Relaxed structures: Ni2GeSi

Films of Ni2GeSi with (010) faces were cut to different thicknesses. Each has the bulk's composition, and bare surfaces. Indices refer to the conventional cell of the ordered crystal (P21/m). The in-plane lattice was held at the bulk's, and all atoms relaxed.

Ni2GeSi (P21/m), relaxed in LDA (GPAW):
{"group": "P2_1/m", "cell": {"a": 5.133, "b": 3.386, "c": 5.594, "beta": 90.06}, "sites": [["Ge", "2e", 0.1876, 0.75, 0.5928], ["Ni", "2e", 0.0125, 0.75, 0.18], ["Ni", "2e", 0.4969, 0.25, 0.6997], ["Si", "2e", 0.316, 0.25, 0.084]]}

The (010) surface of Ni2GeSi (P21/m), 5.0 Å film, relaxed in LDA (GPAW):
12
Lattice="5.5943 0.0011 0 -0.0061 5.1337 0 0 0 16.3544" pbc="T T F"
Ge 2.358 4.2 6.467
Si 0.37 1.645 6.642
Ni 3.914 2.517 6.642
Ni 4.568 5.046 6.612
Ni 1.053 0.036 8.177
Ge 3.264 0.944 8.177
Ni 1.705 2.617 8.177
Si 5.14 3.541 8.177
Si 0.37 1.645 9.712
Ni 3.914 2.517 9.712
Ni 4.568 5.046 9.743
Ge 2.358 4.2 9.887

The (010) surface of Ni2GeSi (P21/m), 6.7 Å film, relaxed in LDA (GPAW):
16
Lattice="5.5943 0.0011 0 -0.0061 5.1337 0 0 0 18.0316" pbc="T T F"
Ge 2.319 4.241 6.392
Si 0.334 1.66 6.602
Ni 3.887 2.546 6.642
Ni 4.534 5.043 6.627
Ni 1.024 0.053 8.137
Ni 1.669 2.616 8.12
Ge 3.273 0.972 8.193
Si 5.107 3.534 8.212
Si 0.481 1.601 9.82
Ge 2.315 4.163 9.838
Ni 3.919 2.519 9.912
Ni 4.564 5.082 9.894
Ni 1.054 0.092 11.404
Ni 1.701 2.589 11.39
Si 5.254 3.475 11.429
Ge 3.27 0.894 11.64

The (010) surface of Ni2GeSi (P21/m), 8.4 Å film, relaxed in LDA (GPAW):
20
Lattice="5.5943 0.0011 0 -0.0061 5.1337 0 0 0 19.7087" pbc="T T F"
Ge 2.327 4.222 6.387
Si 0.348 1.64 6.615
Ni 3.901 2.542 6.644
Ni 4.568 5.029 6.613
Ni 1.685 2.599 8.141
Ni 1.049 0.051 8.172
Ge 3.285 0.945 8.159
Si 5.139 3.53 8.185
Si 0.494 1.623 9.854
Ni 3.934 2.53 9.854
Ge 2.304 4.148 9.854
Ni 4.602 5.074 9.854
Ni 1.049 0.051 11.537
Ge 3.285 0.945 11.55
Si 5.139 3.53 11.524
Ni 1.685 2.599 11.568
Si 0.348 1.64 13.093
Ni 3.901 2.542 13.065
Ni 4.568 5.029 13.096
Ge 2.327 4.222 13.321

The (010) surface of Ni2GeSi (P21/m), 10.1 Å film, relaxed in LDA (GPAW):
24
Lattice="5.5943 0.0011 0 -0.0061 5.1337 0 0 0 21.3859" pbc="T T F"
Ge 2.314 4.231 6.394
Si 0.336 1.645 6.59
Ni 3.878 2.543 6.646
Ni 4.545 5.046 6.613
Ni 1.665 2.604 8.139
Ni 1.022 0.057 8.168
Ge 3.272 0.954 8.171
Si 5.116 3.537 8.176
Si 0.46 1.628 9.828
Ge 2.286 4.164 9.829
Ni 3.912 2.541 9.864
Ni 4.576 5.068 9.879
Ni 1.012 0.067 11.507
Ni 1.676 2.593 11.521
Ge 3.302 0.971 11.557
Si 5.128 3.507 11.558
Si 0.472 1.597 13.21
Ni 3.924 2.531 13.247
Ge 2.316 4.181 13.215
Ni 4.566 5.078 13.218
Ni 1.71 2.591 14.74
Ni 1.043 0.089 14.773
Si 5.252 3.489 14.796
Ge 3.275 0.904 14.992
